Relaxed structures: SnSSe

In SnSSe, one Sn atom in 8 (next to 2 S and 4 Se) was replaced by Al, Ti or Sb. All runs used one cell of 24 atoms, in which the atoms and the lattice relaxed.

SnSSe (C2), relaxed in r2SCAN (VASP):
{"group": "C2", "cell": {"a": 12.971, "b": 7.554, "c": 7.555, "beta": 124.38}, "sites": [["S", "4c", 0.0068, 0.8653, 0.7575], ["S", "4c", 0.2422, 0.628, 0.2276], ["Se", "4c", 0.0018, 0.3733, 0.2521], ["Se", "4c", 0.2471, 0.1281, 0.2541], ["Sn", "2a", 0, 0.628, 0], ["Sn", "2b", 0, 0.629, 0.5], ["Sn", "4c", 0.2491, 0.8768, 0.9993]]}

SnSSe (C2), relaxed in PBEsol (VASP):
{"group": "C2", "cell": {"a": 12.841, "b": 7.492, "c": 7.488, "beta": 124.27}, "sites": [["S", "4c", 0.0056, 0.8679, 0.7567], ["S", "4c", 0.2434, 0.6282, 0.2316], ["Se", "4c", 0.0038, 0.3698, 0.2543], ["Se", "4c", 0.2452, 0.1286, 0.2558], ["Sn", "2a", 0, 0.6274, 0], ["Sn", "2b", 0, 0.6293, 0.5], ["Sn", "4c", 0.2494, 0.8772, 0.9998]]}

Al substituting for Sn (next to 2 S and 4 Se) in SnSSe (C2), 1 in 8, spin-polarized, relaxed in r2SCAN (VASP):
{"group": "C2", "cell": {"a": 12.938, "b": 7.566, "c": 12.937, "beta": 110.41}, "sites": [["Al", "2b", 0, 0.395, 0.5], ["S", "4c", 0.1214, 0.6115, 0.617], ["S", "4c", 0.1297, 0.1139, 0.1228], ["S", "4c", 0.1308, 0.3761, 0.8779], ["S", "4c", 0.1352, 0.8752, 0.3753], ["Se", "4c", 0.113, 0.1294, 0.6176], ["Se", "4c", 0.1178, 0.3786, 0.3727], ["Se", "4c", 0.1208, 0.876, 0.8678], ["Se", "4c", 0.1259, 0.6214, 0.1279], ["Sn", "2a", 0, 0.878, 0], ["Sn", "4c", 0.2426, 0.3793, 0.7466], ["Sn", "4c", 0.2493, 0.1271, 0.4971], ["Sn", "4c", 0.2497, 0.125, 0.0003]]}

Al substituting for Sn (next to 2 S and 4 Se) in SnSSe (C2), 1 in 8, spin-polarized, relaxed in PBEsol (VASP) (doubtful):
{"group": "C2", "cell": {"a": 12.764, "b": 7.514, "c": 12.844, "beta": 110.78}, "sites": [["Al", "2a", 0, 0.8959, 0], ["S", "4c", 0.1208, 0.1154, 0.1176], ["S", "4c", 0.1277, 0.8748, 0.3765], ["S", "4c", 0.1294, 0.6165, 0.6232], ["S", "4c", 0.1324, 0.3751, 0.8736], ["Se", "4c", 0.1103, 0.6261, 0.1174], ["Se", "4c", 0.1156, 0.8808, 0.8696], ["Se", "4c", 0.1191, 0.3755, 0.3647], ["Se", "4c", 0.1244, 0.1167, 0.6292], ["Sn", "2b", 0, 0.3782, 0.5], ["Sn", "4c", 0.2421, 0.8794, 0.2463], ["Sn", "4c", 0.2478, 0.6283, 0.9966], ["Sn", "4c", 0.2493, 0.1241, 0.4998]]}

Ti substituting for Sn (next to 2 S and 4 Se) in SnSSe (C2), 1 in 8, relaxed in r2SCAN (VASP):
{"group": "C2", "cell": {"a": 13.072, "b": 7.53, "c": 12.974, "beta": 109.83}, "sites": [["S", "4c", 0.1262, 0.1152, 0.1194], ["S", "4c", 0.1296, 0.6102, 0.6231], ["S", "4c", 0.1328, 0.8751, 0.3791], ["S", "4c", 0.1374, 0.3754, 0.8775], ["Se", "4c", 0.1106, 0.6376, 0.1191], ["Se", "4c", 0.1188, 0.8799, 0.8735], ["Se", "4c", 0.1219, 0.3743, 0.369], ["Se", "4c", 0.1249, 0.1172, 0.6268], ["Sn", "2b", 0, 0.3735, 0.5], ["Sn", "4c", 0.2448, 0.6248, 0.0026], ["Sn", "4c", 0.2455, 0.8716, 0.25], ["Sn", "4c", 0.2494, 0.6234, 0.5006], ["Ti", "2a", 0, 0.9171, 0]]}

Ti substituting for Sn (next to 2 S and 4 Se) in SnSSe (C2), 1 in 8, relaxed in PBEsol (VASP):
{"group": "C2", "cell": {"a": 12.944, "b": 7.465, "c": 12.851, "beta": 109.79}, "sites": [["S", "4c", 0.1267, 0.1201, 0.1207], ["S", "4c", 0.1285, 0.6109, 0.6239], ["S", "4c", 0.1302, 0.8754, 0.3788], ["S", "4c", 0.1354, 0.3732, 0.8768], ["Se", "4c", 0.1058, 0.6395, 0.1185], ["Se", "4c", 0.1163, 0.8802, 0.8716], ["Se", "4c", 0.121, 0.3736, 0.3661], ["Se", "4c", 0.1243, 0.1114, 0.6281], ["Sn", "2b", 0, 0.3708, 0.5], ["Sn", "4c", 0.2433, 0.6233, 0.0035], ["Sn", "4c", 0.2453, 0.8703, 0.2502], ["Sn", "4c", 0.2491, 0.6232, 0.5004], ["Ti", "2a", 0, 0.9271, 0]]}

Sb substituting for Sn (next to 2 S and 4 Se) in SnSSe (C2), 1 in 8, relaxed in r2SCAN (VASP):
{"group": "C2", "cell": {"a": 13.265, "b": 7.558, "c": 12.948, "beta": 109.33}, "sites": [["S", "4c", 0.128, 0.1152, 0.122], ["S", "4c", 0.1332, 0.6201, 0.6257], ["S", "4c", 0.136, 0.8772, 0.3792], ["S", "4c", 0.1369, 0.3783, 0.8785], ["Sb", "2b", 0, 0.3768, 0.5], ["Se", "4c", 0.1238, 0.6236, 0.1261], ["Se", "4c", 0.124, 0.878, 0.8699], ["Se", "4c", 0.1262, 0.3779, 0.3678], ["Se", "4c", 0.1264, 0.1195, 0.6278], ["Sn", "2a", 0, 0.879, 0], ["Sn", "4c", 0.2486, 0.8787, 0.2495], ["Sn", "4c", 0.2494, 0.127, 0.0005], ["Sn", "4c", 0.2497, 0.6266, 0.5012]]}

Sb substituting for Sn (next to 2 S and 4 Se) in SnSSe (C2), 1 in 8, relaxed in PBEsol (VASP):
{"group": "C2", "cell": {"a": 13.127, "b": 7.491, "c": 12.817, "beta": 109.43}, "sites": [["S", "4c", 0.1276, 0.1183, 0.1232], ["S", "4c", 0.1301, 0.6216, 0.625], ["S", "4c", 0.1339, 0.3788, 0.8772], ["S", "4c", 0.134, 0.8785, 0.3778], ["Sb", "2b", 0, 0.3762, 0.5], ["Se", "4c", 0.1228, 0.8785, 0.8667], ["Se", "4c", 0.1229, 0.6196, 0.1278], ["Se", "4c", 0.124, 0.3782, 0.3646], ["Se", "4c", 0.1247, 0.1155, 0.6291], ["Sn", "2a", 0, 0.8788, 0], ["Sn", "4c", 0.2491, 0.8785, 0.2491], ["Sn", "4c", 0.2495, 0.6274, 0.5005], ["Sn", "4c", 0.2496, 0.1275, 0.0003]]}
